Relaxed structures: HfTi3O8

In HfTi3O8, every Ti atom was replaced by Zr, Nb or Sn. Each began in the structure of HfTi3O8, and the atoms and the lattice relaxed within its symmetry.

HfZr3O8 (Pmmm), relaxed in r2SCAN (VASP):
{"group": "Pmmm", "cell": {"a": 3.246, "b": 6.864, "c": 6.873}, "sites": [["Hf", "1e", 0, 0.5, 0], ["O", "2m", 0, 0.1964, 0], ["O", "2n", 0, 0.3057, 0.5], ["O", "2s", 0.5, 0, 0.3054], ["O", "2t", 0.5, 0.5, 0.1923], ["Zr", "1b", 0.5, 0, 0], ["Zr", "1c", 0, 0, 0.5], ["Zr", "1h", 0.5, 0.5, 0.5]]}

HfZr3O8 (Pmmm), relaxed in PBEsol (VASP):
{"group": "Pmmm", "cell": {"a": 3.232, "b": 6.845, "c": 6.853}, "sites": [["Hf", "1e", 0, 0.5, 0], ["O", "2m", 0, 0.1962, 0], ["O", "2n", 0, 0.3056, 0.5], ["O", "2s", 0.5, 0, 0.3054], ["O", "2t", 0.5, 0.5, 0.1928], ["Zr", "1b", 0.5, 0, 0], ["Zr", "1c", 0, 0, 0.5], ["Zr", "1h", 0.5, 0.5, 0.5]]}

HfNb3O8 (Pmmm), unstable to distortion according to a learned potential, relaxed in r2SCAN (VASP):
{"group": "Pmmm", "cell": {"a": 3.021, "b": 6.865, "c": 6.941}, "sites": [["Hf", "1c", 0, 0, 0.5], ["Nb", "1b", 0.5, 0, 0], ["Nb", "1e", 0, 0.5, 0], ["Nb", "1h", 0.5, 0.5, 0.5], ["O", "2o", 0.5, 0.2911, 0], ["O", "2p", 0.5, 0.2027, 0.5], ["O", "2q", 0, 0, 0.2023], ["O", "2r", 0, 0.5, 0.2917]]}

HfZr3O8 (Pmmm), held on the lattice of HfTi3O8, relaxed in r2SCAN (VASP):
{"group": "Pmmm", "cell": {"a": 3.034, "b": 6.573, "c": 6.596}, "sites": [["Hf", "1c", 0, 0, 0.5], ["O", "2o", 0.5, 0.3015, 0], ["O", "2p", 0.5, 0.1967, 0.5], ["O", "2q", 0, 0, 0.2003], ["O", "2r", 0, 0.5, 0.3015], ["Zr", "1b", 0.5, 0, 0], ["Zr", "1e", 0, 0.5, 0], ["Zr", "1h", 0.5, 0.5, 0.5]]}

HfZr3O8 (Pmmm), held on the lattice of HfTi3O8, relaxed in PBEsol (VASP):
{"group": "Pmmm", "cell": {"a": 3.019, "b": 6.566, "c": 6.583}, "sites": [["Hf", "1c", 0, 0, 0.5], ["O", "2o", 0.5, 0.3013, 0], ["O", "2p", 0.5, 0.1973, 0.5], ["O", "2q", 0, 0, 0.2002], ["O", "2r", 0, 0.5, 0.3012], ["Zr", "1b", 0.5, 0, 0], ["Zr", "1e", 0, 0.5, 0], ["Zr", "1h", 0.5, 0.5, 0.5]]}
